Relaxed structures: ZrNbCN

One point defect at a time was put into strained ZrNbCN: C vacancy; Zr vacancy. The perfect cell has 32 atoms. Its lattice was held, and the atoms relaxed.

A neutral C vacancy in ZrNbCN (P4/mmm), under +3.6% of biaxial strain in the (001) plane (on the ordered crystal's own axes), 32-atom cell, relaxed in PBEsol (VASP):
{"group": "I4/mmm", "cell": {"a": 9.306, "c": 8.951}, "sites": [["C", "2a", 0, 0, 0], ["C", "4c", 0, 0.5, 0], ["C", "8h", 0.2486, 0.2486, 0.5], ["N", "16n", 0, 0.2495, 0.2516], ["Nb", "8i", 0, 0.2461, 0], ["Nb", "8j", 0, 0.27, 0.5], ["Zr", "4d", 0, 0.5, 0.25], ["Zr", "4e", 0, 0, 0.2469], ["Zr", "8f", 0.25, 0.25, 0.25]]}

A neutral Zr vacancy in ZrNbCN (P4/mmm), under +3.6% of biaxial strain in the (001) plane (on the ordered crystal's own axes), 32-atom cell, relaxed in PBEsol (VASP):
{"group": "I4/mmm", "cell": {"a": 9.306, "c": 8.951}, "sites": [["C", "4d", 0, 0.5, 0.25], ["C", "4e", 0, 0, 0.2439], ["C", "8f", 0.25, 0.25, 0.25], ["N", "8i", 0, 0.2575, 0], ["N", "8j", 0, 0.2487, 0.5], ["Nb", "16n", 0, 0.2433, 0.2427], ["Zr", "2b", 0, 0, 0.5], ["Zr", "4c", 0, 0.5, 0], ["Zr", "8h", 0.2466, 0.2466, 0]]}
